Relaxed structures: CaSi

The outermost plane of Ca on both faces of a (001) film of CaSi was replaced by Y, Ba or La. The film has 8 atoms in its cell. They relaxed, at the in-plane lattice that an earlier step gave it.

A (001) film of CaSi, about 8 Å thick, relaxed in PBEsol (Quantum ESPRESSO):
8
Lattice="4.4787 0 0 -2.2393 5.338 0 0 0 18.7999" pbc="T T F"
Ca 0 1.409 6.309
Si 0 4.62 6.433
Si 2.239 0.632 8.368
Ca 2.239 3.796 8.397
Ca 0 1.542 10.403
Si 0 4.706 10.432
Si 2.239 0.718 12.367
Ca 2.239 3.929 12.491

A (001) film of CaSi, about 8 Å thick, with Y for the outermost Ca, relaxed in PBEsol (Quantum ESPRESSO):
8
Lattice="4.4787 0 0 -2.2393 5.338 0 0 0 19.2044" pbc="T T F"
Si 0 4.638 6.622
Y 0 1.27 6.71
Si 2.239 0.676 8.593
Ca 2.239 3.787 8.612
Ca 0 1.551 10.592
Si 0 4.662 10.612
Y 2.239 4.068 12.495
Si 2.239 0.699 12.583

A (001) film of CaSi, about 8 Å thick, with Ba for the outermost Ca, relaxed in PBEsol (Quantum ESPRESSO):
8
Lattice="4.4787 0 0 -2.2393 5.338 0 0 0 19.2044" pbc="T T F"
Ba 0 1.36 6.105
Si 0 4.488 6.762
Si 2.239 0.635 8.568
Ca 2.239 3.767 8.687
Ca 0 1.571 10.517
Si 0 4.703 10.636
Si 2.239 0.85 12.443
Ba 2.239 3.978 13.099

A (001) film of CaSi, about 8 Å thick, with La for the outermost Ca, relaxed in PBEsol (Quantum ESPRESSO):
8
Lattice="4.4787 0 0 -2.2393 5.338 0 0 0 19.2044" pbc="T T F"
La 0 1.299 6.531
Si 0 4.541 6.685
Si 2.239 0.663 8.581
Ca 2.239 3.791 8.661
Ca 0 1.547 10.543
Si 0 4.675 10.623
Si 2.239 0.797 12.52
La 2.239 4.039 12.673
